Relaxed structures: CrAsSe

One point defect at a time was put into CrAsSe: Cr vacancy; H interstitial. The perfect cell has 24 atoms. Its lattice was held, and the atoms relaxed.

CrAsSe (P213), spin-polarized, relaxed in HSE06:
{"group": "P2_13", "cell": {"a": 6.117}, "sites": [["As", "4a", 0.1161, 0.8839, 0.3839], ["Cr", "4a", 0.0014, 0.0014, 0.0014], ["Se", "4a", 0.1117, 0.6117, 0.8883]]}

CrAsSe (P213), spin-polarized, relaxed in r2SCAN:
{"group": "P2_13", "cell": {"a": 6.126}, "sites": [["As", "4a", 0.1161, 0.8839, 0.3839], ["Cr", "4a", 0.0024, 0.0024, 0.0024], ["Se", "4a", 0.1125, 0.6125, 0.8875]]}

CrAsSe (P213), spin-polarized, relaxed in r2SCAN+rVV10:
{"group": "P2_13", "cell": {"a": 6.1}, "sites": [["As", "4a", 0.1165, 0.1165, 0.1165], ["Cr", "4a", 0.0022, 0.9978, 0.4978], ["Se", "4a", 0.1129, 0.3871, 0.6129]]}

A neutral Cr vacancy in CrAsSe (P213), 24-atom cell, spin-polarized, relaxed in HSE06:
{"group": "R3", "cell": {"a": 8.651, "c": 21.191}, "sites": [["As", "3a", 0, 0, 0.191], ["As", "3a", 0, 0, 0.6941], ["As", "9b", 0.0563, 0.3804, 0.5967], ["As", "9b", 0.0937, 0.4088, 0.103], ["Cr", "3a", 0, 0, 0.5008], ["Cr", "9b", 0.1644, 0.8308, 0.3376], ["Cr", "9b", 0.1655, 0.8318, 0.8319], ["Se", "3a", 0, 0, 0.3065], ["Se", "3a", 0, 0, 0.8075], ["Se", "9b", 0.0139, 0.7589, 0.064], ["Se", "9b", 0.0187, 0.7575, 0.567]]}

A neutral Cr vacancy in CrAsSe (P213), 24-atom cell, spin-polarized, relaxed in PBEsol:
{"group": "R3", "cell": {"a": 8.522, "c": 20.875}, "sites": [["As", "3a", 0, 0, 0.1895], ["As", "3a", 0, 0, 0.6925], ["As", "9b", 0.0489, 0.3793, 0.5962], ["As", "9b", 0.0916, 0.4106, 0.1035], ["Cr", "3a", 0, 0, 0.5021], ["Cr", "9b", 0.0001, 0.5011, 0.4994], ["Cr", "9b", 0.166, 0.8327, 0.337], ["Se", "3a", 0, 0, 0.3088], ["Se", "3a", 0, 0, 0.8094], ["Se", "9b", 0.0086, 0.7553, 0.0631], ["Se", "9b", 0.014, 0.7545, 0.5669]]}

A neutral Cr vacancy in CrAsSe (P213), 24-atom cell, spin-polarized, relaxed in r2SCAN:
{"group": "R3", "cell": {"a": 8.663, "c": 21.221}, "sites": [["As", "3a", 0, 0, 0.1909], ["As", "3a", 0, 0, 0.6941], ["As", "9b", 0.0551, 0.3802, 0.5966], ["As", "9b", 0.0934, 0.4087, 0.1028], ["Cr", "3a", 0, 0, 0.5003], ["Cr", "9b", 0.1665, 0.8323, 0.3374], ["Cr", "9b", 0.1671, 0.3342, 0.8325], ["Se", "3a", 0, 0, 0.307], ["Se", "3a", 0, 0, 0.808], ["Se", "9b", 0.0128, 0.7568, 0.0639], ["Se", "9b", 0.0182, 0.7573, 0.5669]]}

A neutral Cr vacancy in CrAsSe (P213), 24-atom cell, spin-polarized, relaxed in r2SCAN+rVV10:
{"group": "R3", "cell": {"a": 8.627, "c": 21.131}, "sites": [["As", "3a", 0, 0, 0.1908], ["As", "3a", 0, 0, 0.6938], ["As", "9b", 0.0568, 0.3824, 0.5971], ["As", "9b", 0.093, 0.4087, 0.1029], ["Cr", "3a", 0, 0, 0.5004], ["Cr", "9b", 0.1665, 0.8324, 0.3373], ["Cr", "9b", 0.1666, 0.8326, 0.8325], ["Se", "3a", 0, 0, 0.3072], ["Se", "3a", 0, 0, 0.8081], ["Se", "9b", 0.0123, 0.7577, 0.0635], ["Se", "9b", 0.0176, 0.757, 0.5668]]}

A neutral H interstitial in CrAsSe (P213), 24-atom cell, spin-polarized, relaxed in HSE06:
25
Lattice="6.1173 0 6.1173 0 6.1173 6.1173 -6.1173 0 6.1173" pbc="T T T"
Se -0.72 0.658 3.719
As -3.805 0.688 5.399
As 2.307 0.693 5.393
Se 0.631 3.72 5.428
Cr 3.01 3.021 6.128
As -0.753 2.28 6.786
H -0.996 3.997 8.207
Se -3.776 2.368 8.484
Se 2.296 2.368 8.498
As 0.72 5.418 8.451
Cr -0.112 3.111 9.092
Cr 6.067 3.05 9.153
Cr 3.042 6.106 9.183
Se -0.706 0.704 9.836
As 3.725 3.75 9.871
As -2.418 3.752 9.923
Se 0.631 3.706 11.5
Cr 3.019 3.027 12.205
Cr -0.02 6.076 12.215
Cr 6.09 6.117 12.225
As -0.751 2.333 12.928
Se -2.411 5.41 12.91
Se 3.696 5.421 12.9
As 0.667 5.392 14.571
Cr 3.001 6.097 15.294

A neutral H interstitial in CrAsSe (P213), 24-atom cell, spin-polarized, relaxed in PBEsol:
25
Lattice="6.0261 0 6.0261 0 6.0261 6.0261 -6.0261 0 6.0261" pbc="T T T"
Se -0.733 0.67 3.685
As -3.766 0.695 5.301
As 2.252 0.703 5.292
Se 0.644 3.688 5.325
Cr 2.964 2.979 6.04
As -0.758 2.227 6.704
H -0.999 3.954 8.068
Se -3.742 2.31 8.334
As 0.728 5.318 8.309
Se 2.242 2.31 8.352
Cr 5.979 3.002 9.02
Cr -0.099 3.054 8.968
Cr 3 6.016 9.043
Se -0.714 0.713 9.711
As 3.69 3.713 9.743
As -2.363 3.713 9.795
Se 0.644 3.67 11.309
Cr 2.973 2.982 12.024
Cr -0.023 5.982 12.032
Cr 5.999 6.024 12.04
Se -2.352 5.307 12.74
Se 3.658 5.323 12.725
As -0.758 2.279 12.757
As 0.677 5.291 14.335
Cr 2.957 6.008 15.066

A neutral H interstitial in CrAsSe (P213), 24-atom cell, spin-polarized, relaxed in r2SCAN:
25
Lattice="6.1259 0 6.1259 0 6.1259 6.1259 -6.1259 0 6.1259" pbc="T T T"
Se -0.726 0.664 3.73
As -3.809 0.687 5.407
As 2.31 0.694 5.4
Se 0.637 3.731 5.431
Cr 6.106 0.006 6.122
Cr 3.019 3.018 6.131
As -0.753 2.279 6.794
H -1.006 4.011 8.209
Se -3.786 2.365 8.49
Se 2.295 2.367 8.504
As 0.725 5.426 8.465
Cr -0.118 3.121 9.1
Cr 6.07 3.06 9.161
Cr 3.041 6.109 9.202
Se -0.713 0.709 9.854
As -2.423 3.756 9.942
As 3.731 3.756 9.886
Se 0.636 3.717 11.512
Cr 3.029 3.024 12.216
Cr -0.013 6.09 12.238
As -0.753 2.335 12.948
Se -2.407 5.411 12.935
Se 3.705 5.425 12.922
As 0.67 5.398 14.591
Cr 2.999 6.099 15.323

A neutral H interstitial in CrAsSe (P213), 24-atom cell, spin-polarized, relaxed in r2SCAN+rVV10:
25
Lattice="6.0999 0 6.0999 0 6.0999 6.0999 -6.0999 0 6.0999" pbc="T T T"
Se -0.727 0.663 3.715
As -3.798 0.689 5.38
As 2.297 0.695 5.374
Se 0.638 3.717 5.407
Cr 6.078 0.004 6.094
Cr 3.008 3.008 6.108
As -0.75 2.267 6.769
H -1.004 3.994 8.176
As 0.723 5.4 8.426
Se -3.772 2.354 8.452
Se 2.285 2.355 8.466
Cr 6.046 3.045 9.125
Cr -0.113 3.103 9.066
Cr 3.028 6.085 9.16
Se -0.713 0.706 9.814
As 3.718 3.743 9.846
As -2.409 3.743 9.902
Se 0.638 3.703 11.463
Cr 3.018 3.012 12.165
Cr -0.016 6.062 12.184
As -0.751 2.323 12.897
Se -2.396 5.388 12.88
Se 3.69 5.401 12.867
As 0.667 5.372 14.526
Cr 2.986 6.074 15.255
